Relaxed structures from a DFT study of Ge (Fd-3m) with Al on 3.12% of the Ge sites (1.4×10²¹ cm⁻³); periodic array of neutral dopants, at the undoped r2SCAN lattice

They can include metastable forms, forms that only their symmetry keeps from distorting, and reference structures, such as a clean host or a free molecule. Many lattices were held, and may come from another functional.

A doped cell (AlGe31), relaxed in r2SCAN on the undoped crystal's lattice:
{"group": "I-43m", "cell": {"a": 11.353}, "sites": [["Al", "2a", 0, 0, 0], ["Ge", "6b", 0, 0, 0.5], ["Ge", "8c", 0.125, 0.125, 0.875], ["Ge", "24g", 0.0013, 0.2501, 0.7499], ["Ge", "24g", 0.1245, 0.1245, 0.3746]]}
